Tetragonal Hf2PdNi3Al2 from first principles

The starting structure is a calculated one from the Open Quantum Materials Database.

The geometry is from r2SCAN (our DFT code, 500 eV cutoff) under symmetry constraints. Values from the hybrid HSE06 (our DFT code), PBEsol (our DFT code) and the hybrid HISS+SOC (our DFT code) follow a separate relaxation.

Computing times, on virtual CPUs of a shared AMD EPYC server
Method | k-points | One run
r2SCAN (our DFT code) | 9×9×7 | 62 s on 1 CPU
PBEsol (our DFT code) | 9×9×7 | 63 s on 1 CPU
r2SCAN-L (VASP) | 9×9×7 | not given
r2SCAN+rVV10 (our DFT code) | 9×9×7 | 56 s on 1 CPU
HSE06 (our DFT code) | 7×7×6 | 76 s on 6 CPUs
HISS+SOC (our DFT code) | 7×7×6 | 3.6 min on 16 CPUs
One run is the wall time to compute the 8-atom cell from scratch, at fixed geometry with those k-points, plus any analysis of its bands, orbitals and charges, which differs between methods.

The properties listed below are for a state with no moment on Ni. HSE06 tends to make a metal's bands too wide and its moments too large, so a GGA is often nearer to measurement. HISS+SOC tends to make a metal's bands too wide and its moments too large, so a GGA is often nearer to measurement. HISS is a doubly range-separated hybrid on PBE, with exact exchange only at middle range. The density of states is a broadened average over interpolated bands, and can be 20% or more from the value at the Fermi level itself.

The crystal is tetragonal (P-4m2). Its primitive cell in POSCAR format:
Hf2PdNi3Al2
1.0
4.3198 0 0
0 4.3198 0
0 0 6.1963
Al Ni Pd Hf
2 3 1 2
Direct
0 0.5 0.7549
0.5 0 0.2451
0 0 0
0.5 0.5 0
0.5 0.5 0.5
0 0 0.5
0 0.5 0.238
0.5 0 0.762

Property | r2SCAN | HSE06 | PBEsol | HISS+SOC
Formation energy (eV/atom) | −0.666 | −0.699 | −0.667 | n/a
Volume per atom (Å³) | 14.45 | 14.54 | 14.29 | 14.41
Bulk modulus (GPa) | n/a | n/a | 173 | n/a
Density of states at E_F (states/eV per atom) | 0.64 | 0.50 | 0.67 | 0.44
Highest phonon at Γ (cm⁻¹) | n/a | n/a | 292 | n/a

It has no band gap in r2SCAN, and the states at the Fermi level are mainly Ni d and Hf d. It has none in HSE06 or HISS+SOC either.

At 0 K, PBEsol finds an imaginary vibration in a supercell of 144 atoms, which may only come from too few k-points.